Relaxed structures: MgNi2Cu3

In MgNi2Cu3, one Cu atom in 18 was replaced by Co, Zn or Pt. All runs used one cell of 36 atoms, in which the atoms and the lattice relaxed.

MgNi2Cu3 (C2/m), relaxed in PBEsol:
{"group": "C2/m", "cell": {"a": 8.833, "b": 5.094, "c": 6.927, "beta": 115.28}, "sites": [["Cu", "4i", 0.2231, 0.5, 0.6776], ["Cu", "8j", 0.0226, 0.2543, 0.3224], ["Mg", "4i", 0.2218, 0, 0.6651], ["Ni", "2a", 0, 0, 0], ["Ni", "2b", 0, 0.5, 0], ["Ni", "4e", 0.25, 0.25, 0]]}

MgNi2Cu3 (C2/m), relaxed in HSE06:
{"group": "C2/m", "cell": {"a": 8.953, "b": 5.165, "c": 6.989, "beta": 115.25}, "sites": [["Cu", "4i", 0.2237, 0.5, 0.6777], ["Cu", "8j", 0.0228, 0.2534, 0.3224], ["Mg", "4i", 0.2241, 0, 0.6718], ["Ni", "2a", 0, 0, 0], ["Ni", "2b", 0, 0.5, 0], ["Ni", "4e", 0.25, 0.25, 0]]}

Co substituting for Cu in MgNi2Cu3 (C2/m), 1 in 18, spin-polarized, relaxed in PBEsol:
36
Lattice="-2.5486 1.4714 6.2563 5.09 -2.9387 6.2524 0.0005 8.8211 0.002" pbc="T T T"
Cu 0.001 1.495 2.016
Cu 1.254 3.664 2.011
Cu 1.293 8.072 2.021
Mg -0.009 5.886 2.106
Cu 2.544 -0.024 4.237
Cu -1.254 2.219 4.238
Cu 1.247 2.217 4.235
Cu -0.003 4.393 4.232
Mg 2.548 4.41 4.16
Cu 1.287 6.627 4.232
Mg -0.008 8.809 4.158
Co -1.289 6.625 4.281
Ni -2.54 5.889 6.246
Ni -0.014 5.889 6.236
Ni -1.277 8.076 6.246
Ni 1.276 -0.73 6.252
Ni 3.82 -0.726 6.252
Ni -0.007 1.465 6.254
Ni 2.546 1.476 6.256
Ni -1.276 3.67 6.254
Ni 1.268 3.677 6.255
Ni 3.809 3.682 6.258
Ni 2.543 5.885 6.255
Ni 5.087 5.879 6.256
Mg 2.545 -1.47 8.348
Cu 1.249 0.724 8.27
Cu 3.839 0.726 8.274
Mg -0.001 2.941 8.35
Cu 2.547 2.978 8.289
Cu 1.291 5.135 8.273
Cu 3.788 5.126 8.289
Cu -0.002 7.375 8.267
Mg 2.55 1.486 10.41
Cu 1.248 -0.716 10.489
Cu 1.302 3.69 10.492
Cu 2.548 5.849 10.492

Zn substituting for Cu in MgNi2Cu3 (C2/m), 1 in 18, relaxed in PBEsol:
36
Lattice="-2.5588 1.4773 6.2721 5.0953 -2.9418 6.2599 0.0094 8.8545 0.0061" pbc="T T T"
Ni 0 0.008 0.002
Cu 1.297 -0.746 2.02
Cu 0.003 1.51 2.016
Cu 1.262 3.675 2.017
Mg 0.023 5.893 2.072
Mg 0.013 0.042 4.164
Cu 2.545 -0.019 4.245
Cu 1.253 2.244 4.248
Cu -0.007 4.401 4.245
Mg 2.545 4.437 4.166
Cu 1.301 6.666 4.245
Cu -1.259 2.23 4.251
Zn -1.309 6.662 4.305
Ni 1.269 -0.733 6.263
Ni 3.814 -0.735 6.264
Ni -0.005 1.489 6.27
Ni 2.54 1.478 6.268
Ni 5.083 1.463 6.26
Ni -1.279 3.692 6.269
Ni 1.277 3.696 6.271
Ni 3.824 3.699 6.263
Ni 0.015 5.898 6.279
Ni 2.553 5.906 6.271
Ni -1.265 8.146 6.272
Cu 1.24 0.725 8.282
Cu 3.841 0.732 8.286
Cu 2.554 2.976 8.288
Cu 1.306 5.153 8.298
Cu 3.815 5.16 8.288
Cu 0.004 7.407 8.289
Mg -0.003 2.956 8.368
Mg 2.554 7.384 8.368
Mg 2.517 1.45 10.43
Cu 1.271 3.706 10.52
Cu 2.542 5.906 10.52
Cu 1.24 8.13 10.52

Pt substituting for Cu in MgNi2Cu3 (C2/m), 1 in 18, relaxed in PBEsol:
36
Lattice="-2.5651 1.481 6.2921 5.0998 -2.9444 6.2756 0.0029 8.8558 0.0083" pbc="T T T"
Cu 1.305 -0.744 2.029
Cu 0 1.508 2.022
Cu 1.261 3.674 2.03
Mg 0.01 5.899 2.096
Mg -0.007 0.023 4.178
Mg 2.545 4.436 4.182
Pt -1.289 6.649 4.232
Cu 2.543 -0.019 4.258
Cu -1.266 2.234 4.266
Cu 1.251 2.232 4.259
Cu 0.004 4.375 4.262
Cu 1.327 6.666 4.262
Ni 1.271 -0.728 6.285
Ni 3.819 -0.732 6.279
Ni -2.561 1.492 6.296
Ni -0.011 1.486 6.287
Ni 2.539 1.474 6.288
Ni 5.082 1.468 6.306
Ni -1.288 3.69 6.293
Ni 1.268 3.694 6.289
Ni 3.813 3.703 6.281
Ni 0.01 5.899 6.319
Ni 2.549 5.912 6.289
Ni -1.281 8.147 6.323
Cu 1.24 0.728 8.306
Cu 3.842 0.725 8.313
Cu 2.539 2.976 8.285
Cu 1.296 5.157 8.324
Cu 3.806 5.17 8.285
Cu -0.003 7.41 8.322
Mg 2.544 -1.469 8.383
Mg -0.01 2.959 8.391
Mg 2.523 1.477 10.462
Cu 1.238 3.713 10.561
Cu 2.517 5.929 10.561
Cu 1.242 8.14 10.551

Pt substituting for Cu in MgNi2Cu3 (C2/m), 1 in 18, relaxed in HSE06:
36
Lattice="-2.5858 1.4929 6.3363 5.1793 -2.9903 6.3405 0.0043 8.9738 -0.0021" pbc="T T T"
Ni 0.003 0.01 0.004
Cu 1.32 -0.755 2.046
Cu 0.003 1.521 2.039
Cu 1.285 3.728 2.043
Mg 0.003 5.983 2.075
Pt -1.285 6.726 4.242
Mg -0.003 0.003 4.258
Cu 2.588 -0.019 4.298
Cu 1.281 2.249 4.292
Cu -1.276 2.254 4.295
Cu 0.018 4.435 4.291
Mg 2.593 4.487 4.26
Cu 1.351 6.743 4.291
Ni 1.301 -0.747 6.342
Ni 3.884 -0.746 6.337
Ni 0.001 1.495 6.335
Ni 2.585 1.488 6.342
Ni -1.289 3.732 6.339
Ni 1.298 3.731 6.336
Ni 3.873 3.748 6.337
Ni 2.6 5.987 6.336
Ni 5.169 1.49 6.368
Ni 0.018 5.974 6.355
Ni -1.289 8.238 6.363
Mg 2.592 -1.496 8.416
Cu 1.277 0.732 8.377
Cu 3.906 0.73 8.384
Mg 0.004 2.989 8.413
Cu 2.584 3.007 8.36
Cu 1.319 5.222 8.382
Cu 3.87 5.235 8.36
Cu 0.011 7.492 8.38
Cu 1.285 -0.738 10.631
Mg 2.589 1.496 10.596
Cu 1.286 3.747 10.645
Cu 2.58 5.989 10.645
